Orthorhombic Ba2Mg2PbGe from first principles

Ba2Mg2PbGe was modelled from BaCaPb (P4/nmm) by replacing Ca by Mg, then replacing 50% of the Pb by Ge in an ordered pattern.

How was it computed?
The geometry is from r2SCAN (our DFT code, 500 eV cutoff) under symmetry constraints. Values from the hybrid HSE06 (our DFT code), PBEsol (our DFT code) and the machine-learned potential PET-OMAD-S follow a separate relaxation.

Computing times, on virtual CPUs of a shared AMD EPYC server
Method | k-points | One run
r2SCAN (our DFT code) | 5×5×5 | 99 s on 1 CPU
PBEsol (our DFT code) | 5×5×5 | 63 s on 1 CPU
rSCAN (VASP) | 5×5×5 | not given
mTASK (VASP) | 5×5×5 | not given
HSE12 (our DFT code) | 5×5×5 | 86 s on 8 CPUs
HSE06 (our DFT code) | 5×5×5 | 67 s on 8 CPUs
PET-OMAD-S | n/a | under 1 s on 1 CPU
One run is the wall time to compute the 12-atom cell from scratch, at fixed geometry with those k-points, plus any analysis of its bands, orbitals and charges, which differs between methods.

HSE06 tends to make a metal's bands too wide and its moments too large, so a GGA is often nearer to measurement. The density of states is a broadened average over interpolated bands, and can be 20% or more from the value at the Fermi level itself.

Where are the atoms?
data_Ba2Mg2PbGe
_symmetry_space_group_name_H-M 'Imma'
_symmetry_Int_Tables_number 74
_cell_length_a 6.836
_cell_length_b 6.864
_cell_length_c 16.153
_cell_angle_alpha 90
_cell_angle_beta 90
_cell_angle_gamma 90
loop_
_atom_site_label
_atom_site_fract_x
_atom_site_fract_y
_atom_site_fract_z
Mg1 0.25 0.015 0.25
Ba1 0 0.25 0.5833
Ba2 0 0.25 0.0837
Ge1 0 0.25 0.3512
Pb1 0 0.75 0.1429

What does the calculation predict?
Property | r2SCAN | HSE06 | PBEsol | PET-OMAD-S
Formation energy (eV/atom) | −0.631 | −0.595 | −0.544 | −0.520
Volume per atom (Å³) | 31.58 | 31.66 | 30.54 | 30.55
Bulk modulus (GPa) | 32 | n/a | 33 | 29
Density of states within 0.4 eV of E_F (states/eV per atom) | 0.14 | 0.10 | 0.24 | n/a
Shear modulus (GPa) | 22 | n/a | 22 | 19
Debye temperature from elasticity (K) | 215 | n/a | 209 | 197

It has no band gap in r2SCAN. It has none in HSE12 or HSE06 either.

What is known of its stability?
At 0 K, PBEsol finds no imaginary vibration at the zone centre. Its r2SCAN energy of mixing from BaMgPb and BaMgGe in the P4/nmm structure is +17 meV/atom.